Relaxed structures: CuGaSe2

In CuGaSe2, every Ga atom was replaced by Al, Sc or Lu. Each began in the structure of CuGaSe2, and the atoms and the lattice relaxed within its symmetry.

CuGaSe2 (P3m1), relaxed in LDA (our DFT code):
{"group": "P3m1", "cell": {"a": 3.899, "c": 6.385}, "sites": [["Cu", "1a", 0, 0, 0.9963], ["Ga", "1b", "1/3", "2/3", 0.4524], ["Se", "1a", 0, 0, 0.6215], ["Se", "1b", "1/3", "2/3", 0.0873]]}

CuGaSe2 (P3m1), relaxed in OFR2 (VASP):
{"group": "P3m1", "cell": {"a": 3.94, "c": 6.449}, "sites": [["Cu", "1a", 0, 0, 0.9967], ["Ga", "1b", "1/3", "2/3", 0.4522], ["Se", "1a", 0, 0, 0.619], ["Se", "1b", "1/3", "2/3", 0.0896]]}

CuGaSe2 (P3m1), relaxed in HSEsol (our DFT code):
{"group": "P3m1", "cell": {"a": 3.931, "c": 6.452}, "sites": [["Cu", "1a", 0, 0, 0.997], ["Ga", "1b", "1/3", "2/3", 0.4507], ["Se", "1a", 0, 0, 0.6164], ["Se", "1b", "1/3", "2/3", 0.0934]]}

CuGaSe2 (P3m1), relaxed in HSE06 (our DFT code):
{"group": "P3m1", "cell": {"a": 3.982, "c": 6.532}, "sites": [["Cu", "1a", 0, 0, 0.9989], ["Ga", "1b", "1/3", "2/3", 0.4499], ["Se", "1a", 0, 0, 0.6141], ["Se", "1b", "1/3", "2/3", 0.0945]]}

CuGaSe2 (P3m1), relaxed in rev-vdW-DF2 (CP2K):
{"group": "P3m1", "cell": {"a": 4.028, "c": 6.579}, "sites": [["Cu", "1a", 0, 0, 0.0027], ["Ga", "1b", "1/3", "2/3", 0.4504], ["Se", "1a", 0, 0, 0.6172], ["Se", "1b", "1/3", "2/3", 0.0872]]}

CuAlSe2 (P3m1), relaxed in r2SCAN (our DFT code):
{"group": "P3m1", "cell": {"a": 3.947, "c": 6.486}, "sites": [["Al", "1b", "1/3", "2/3", 0.4506], ["Cu", "1a", 0, 0, 0.9975], ["Se", "1a", 0, 0, 0.6134], ["Se", "1b", "1/3", "2/3", 0.096]]}

CuAlSe2 (P3m1), relaxed in PBEsol (VASP):
{"group": "P3m1", "cell": {"a": 3.935, "c": 6.444}, "sites": [["Al", "1b", "1/3", "2/3", 0.4504], ["Cu", "1a", 0, 0, 0.999], ["Se", "1a", 0, 0, 0.6171], ["Se", "1b", "1/3", "2/3", 0.0909]]}

CuAlSe2 (P3m1), relaxed in LDA (our DFT code):
{"group": "P3m1", "cell": {"a": 3.889, "c": 6.377}, "sites": [["Al", "1b", "1/3", "2/3", 0.4511], ["Cu", "1a", 0, 0, 0.9972], ["Se", "1a", 0, 0, 0.6187], ["Se", "1b", "1/3", "2/3", 0.0905]]}

CuAlSe2 (P3m1), relaxed in r2SCAN+SOC (our DFT code):
{"group": "P3m1", "cell": {"a": 3.948, "c": 6.486}, "sites": [["Al", "1b", "1/3", "2/3", 0.4507], ["Cu", "1a", 0, 0, 0.9974], ["Se", "1a", 0, 0, 0.6134], ["Se", "1b", "1/3", "2/3", 0.096]]}

CuAlSe2 (P3m1), relaxed in OFR2 (VASP):
{"group": "P3m1", "cell": {"a": 3.928, "c": 6.448}, "sites": [["Al", "1b", "1/3", "2/3", 0.4507], ["Cu", "1a", 0, 0, 0.9977], ["Se", "1a", 0, 0, 0.616], ["Se", "1b", "1/3", "2/3", 0.0931]]}

CuAlSe2 (P3m1), relaxed in HSE06 (our DFT code):
{"group": "P3m1", "cell": {"a": 3.967, "c": 6.521}, "sites": [["Al", "1b", "1/3", "2/3", 0.4493], ["Cu", "1a", 0, 0, 0.001], ["Se", "1a", 0, 0, 0.6093], ["Se", "1b", "1/3", "2/3", 0.0979]]}

CuAlSe2 (P3m1), relaxed in rev-vdW-DF2 (CP2K):
{"group": "P3m1", "cell": {"a": 3.998, "c": 6.561}, "sites": [["Al", "1b", "1/3", "2/3", 0.4492], ["Cu", "1a", 0, 0, 0.0022], ["Se", "1a", 0, 0, 0.6124], ["Se", "1b", "1/3", "2/3", 0.0937]]}

CuScSe2 (P3m1), relaxed in r2SCAN (our DFT code):
{"group": "P3m1", "cell": {"a": 4.193, "c": 6.49}, "sites": [["Cu", "1a", 0, 0, 0.1468], ["Sc", "1b", "1/3", "2/3", 0.419], ["Se", "1a", 0, 0, 0.5526], ["Se", "1b", "1/3", "2/3", 0.039]]}

CuScSe2 (P3m1), relaxed in PBEsol (VASP) (doubtful: it relaxed to a cell whose proportions differ from the given one's by over 8%):
{"group": "P3m1", "cell": {"a": 4.19, "c": 5.998}, "sites": [["Cu", "1a", 0, 0, 0.144], ["Sc", "1b", "1/3", "2/3", 0.4305], ["Se", "1a", 0, 0, 0.5649], ["Se", "1b", "1/3", "2/3", 0.0181]]}

CuScSe2 (P3m1), relaxed in LDA (our DFT code) (doubtful: it relaxed to a cell whose proportions differ from the given one's by over 8%):
{"group": "P3m1", "cell": {"a": 4.153, "c": 5.788}, "sites": [["Cu", "1a", 0, 0, 0.1423], ["Sc", "1b", "1/3", "2/3", 0.4362], ["Se", "1a", 0, 0, 0.5678], ["Se", "1b", "1/3", "2/3", 0.0112]]}

CuScSe2 (P3m1), relaxed in r2SCAN+SOC (our DFT code):
{"group": "P3m1", "cell": {"a": 4.192, "c": 6.493}, "sites": [["Cu", "1a", 0, 0, 0.1469], ["Sc", "1b", "1/3", "2/3", 0.4189], ["Se", "1a", 0, 0, 0.5526], ["Se", "1b", "1/3", "2/3", 0.039]]}

CuScSe2 (P3m1), relaxed in OFR2 (VASP):
{"group": "P3m1", "cell": {"a": 4.166, "c": 6.248}, "sites": [["Cu", "1a", 0, 0, 0.1457], ["Sc", "1b", "1/3", "2/3", 0.4229], ["Se", "1a", 0, 0, 0.561], ["Se", "1b", "1/3", "2/3", 0.028]]}

CuScSe2 (P3m1), relaxed in HSE06 (our DFT code):
{"group": "P3m1", "cell": {"a": 4.206, "c": 6.783}, "sites": [["Cu", "1a", 0, 0, 0.1465], ["Sc", "1b", "1/3", "2/3", 0.4137], ["Se", "1a", 0, 0, 0.5455], ["Se", "1b", "1/3", "2/3", 0.0519]]}

CuScSe2 (P3m1), relaxed in rev-vdW-DF2 (CP2K):
{"group": "P3m1", "cell": {"a": 4.196, "c": 6.364}, "sites": [["Cu", "1a", 0, 0, 0.1458], ["Sc", "1b", "1/3", "2/3", 0.4196], ["Se", "1a", 0, 0, 0.5633], ["Se", "1b", "1/3", "2/3", 0.0288]]}

CuLuSe2 (P3m1), relaxed in r2SCAN (our DFT code):
{"group": "P3m1", "cell": {"a": 4.182, "c": 7.008}, "sites": [["Cu", "1a", 0, 0, 0.1025], ["Lu", "1b", "1/3", "2/3", 0.4216], ["Se", "1a", 0, 0, 0.583], ["Se", "1b", "1/3", "2/3", 0.0504]]}

CuLuSe2 (P3m1), relaxed in PBEsol (VASP):
{"group": "P3m1", "cell": {"a": 4.157, "c": 6.667}, "sites": [["Cu", "1a", 0, 0, 0.1091], ["Lu", "1b", "1/3", "2/3", 0.423], ["Se", "1a", 0, 0, 0.5904], ["Se", "1b", "1/3", "2/3", 0.035]]}

CuLuSe2 (P3m1), relaxed in r2SCAN+SOC (our DFT code):
{"group": "P3m1", "cell": {"a": 4.179, "c": 7.012}, "sites": [["Cu", "1a", 0, 0, 0.1035], ["Lu", "1b", "1/3", "2/3", 0.4211], ["Se", "1a", 0, 0, 0.5825], ["Se", "1b", "1/3", "2/3", 0.0504]]}

CuLuSe2 (P3m1), relaxed in OFR2 (VASP):
{"group": "P3m1", "cell": {"a": 4.142, "c": 6.835}, "sites": [["Cu", "1a", 0, 0, 0.1063], ["Lu", "1b", "1/3", "2/3", 0.421], ["Se", "1a", 0, 0, 0.5884], ["Se", "1b", "1/3", "2/3", 0.0419]]}

CuLuSe2 (P3m1), relaxed in HSEsol (our DFT code):
{"group": "P3m1", "cell": {"a": 4.207, "c": 6.676}, "sites": [["Cu", "1a", 0, 0, 0.0973], ["Lu", "1b", "1/3", "2/3", 0.4289], ["Se", "1a", 0, 0, 0.5887], ["Se", "1b", "1/3", "2/3", 0.0427]]}

CuLuSe2 (P3m1), relaxed in HSE06 (our DFT code):
{"group": "P3m1", "cell": {"a": 4.24, "c": 7.231}, "sites": [["Cu", "1a", 0, 0, 0.1057], ["Lu", "1b", "1/3", "2/3", 0.4197], ["Se", "1a", 0, 0, 0.5719], ["Se", "1b", "1/3", "2/3", 0.0602]]}

CuLuSe2 (P3m1), held on the lattice of CuGaSe2, relaxed in r2SCAN (our DFT code):
{"group": "P3m1", "cell": {"a": 3.965, "c": 6.497}, "sites": [["Cu", "1a", 0, 0, 0.0959], ["Lu", "1b", "1/3", "2/3", 0.4224], ["Se", "1a", 0, 0, 0.6138], ["Se", "1b", "1/3", "2/3", 0.0254]]}

CuLuSe2 (P3m1), held on the lattice of CuGaSe2, relaxed in PBEsol (VASP):
{"group": "P3m1", "cell": {"a": 3.95, "c": 6.451}, "sites": [["Cu", "1a", 0, 0, 0.1018], ["Lu", "1b", "1/3", "2/3", 0.4203], ["Se", "1a", 0, 0, 0.6161], ["Se", "1b", "1/3", "2/3", 0.0192]]}

CuLuSe2 (P3m1), held on the lattice of CuGaSe2, relaxed in LDA (our DFT code):
{"group": "P3m1", "cell": {"a": 3.899, "c": 6.381}, "sites": [["Cu", "1a", 0, 0, 0.1031], ["Lu", "1b", "1/3", "2/3", 0.4197], ["Se", "1a", 0, 0, 0.6167], ["Se", "1b", "1/3", "2/3", 0.0181]]}

CuLuSe2 (P3m1), held on the lattice of CuGaSe2, relaxed in r2SCAN+SOC (our DFT code):
{"group": "P3m1", "cell": {"a": 3.965, "c": 6.497}, "sites": [["Cu", "1a", 0, 0, 0.0968], ["Lu", "1b", "1/3", "2/3", 0.4221], ["Se", "1a", 0, 0, 0.6132], ["Se", "1b", "1/3", "2/3", 0.0254]]}

CuLuSe2 (P3m1), held on the lattice of CuGaSe2, relaxed in OFR2 (VASP):
{"group": "P3m1", "cell": {"a": 3.94, "c": 6.448}, "sites": [["Cu", "1a", 0, 0, 0.1007], ["Lu", "1b", "1/3", "2/3", 0.4206], ["Se", "1a", 0, 0, 0.6156], ["Se", "1b", "1/3", "2/3", 0.0206]]}

CuLuSe2 (P3m1), held on the lattice of CuGaSe2, relaxed in HSE06 (our DFT code):
{"group": "P3m1", "cell": {"a": 3.982, "c": 6.535}, "sites": [["Cu", "1a", 0, 0, 0.0944], ["Lu", "1b", "1/3", "2/3", 0.4227], ["Se", "1a", 0, 0, 0.6135], ["Se", "1b", "1/3", "2/3", 0.027]]}

CuLuSe2 (P3m1), held on the lattice of CuGaSe2, relaxed in rev-vdW-DF2 (CP2K):
{"group": "P3m1", "cell": {"a": 4.029, "c": 6.58}, "sites": [["Cu", "1a", 0, 0, 0.1103], ["Lu", "1b", "1/3", "2/3", 0.4189], ["Se", "1a", 0, 0, 0.6063], ["Se", "1b", "1/3", "2/3", 0.0221]]}
